HfZrGe2O8 (Cmmm)

HfZrGe2O8 was derived from HfTiGe2O8 (Cmmm; itself made from TiO2 by substitution) by replacing Ti by Zr.

Method
The geometry is from r2SCAN (our DFT code, 500 eV cutoff) under symmetry constraints. Single-point runs followed with the hybrid HSE06 (VASP). Values from PBEsol (our DFT code) follow a separate relaxation.

Computing times, on virtual CPUs of a shared AMD EPYC server
Method | k-points | One run
r2SCAN (our DFT code) | 6×6×5 | 42 s on 1 CPU
PBEsol (our DFT code) | 6×6×5 | 23 s on 1 CPU
OFR2 (VASP) | 6×6×5 | not given
r2SCAN+SOC (our DFT code) | 6×6×5 | 85 s on 1 CPU
HSE06 (VASP) | 3×3×3 | not given
r2SCAN0 (VASP) | 3×3×3 | not given
One run is the wall time to compute the 12-atom cell from scratch, at fixed geometry with those k-points, plus any analysis of its bands, orbitals and charges, which differs between methods.

Structure
The crystal is orthorhombic (Cmmm). Its primitive cell in fractional coordinates:
a, b, c = 4.656, 4.656, 6.109 Å; α, β, γ = 90°, 90°, 88.71°
O 0.2886 0.7114 0.2517
O 0.8175 0.8175 0
O 0.1825 0.1825 0
O 0.7114 0.2886 0.2517
O 0.2886 0.7114 0.7483
O 0.8161 0.8161 0.5
O 0.1839 0.1839 0.5
O 0.7114 0.2886 0.7483
Zr 0.5 0.5 0
Ge 0 0 0.2506
Ge 0 0 0.7494
Hf 0.5 0.5 0.5

Hf has 6 O at 2.05 to 2.10 Å; Zr has 6 O at 2.06 to 2.11 Å; Ge has 6 O at 1.88 to 1.95 Å.

Properties
Property | r2SCAN | HSE06 | PBEsol
Band gap (eV) | 2.12 | 3.22 | 1.47
Formation energy (eV/atom) | −2.683 | n/a | −2.538
Volume per atom (Å³) | 11.03 | n/a | 11.05
Mean static permittivity | n/a | n/a | 23.1
Bulk modulus (GPa) | n/a | n/a | 221
Harmonic-mean electron mass (m_e) | 0.388 | n/a | 0.353

In r2SCAN the gap is direct; the valence edge is mainly O p. r2SCAN0 typically makes a semiconductor's gap 0.7 eV too wide. The hybrid r2SCAN0 in the program VASP disagrees on the band gap, giving 4.35 eV.

Stability
At 0 K, PBEsol finds it unstable, with imaginary vibration at the zone centre (down to 26i cm⁻¹), though PBEsol in the program VASP finds no imaginary vibration at the zone centre.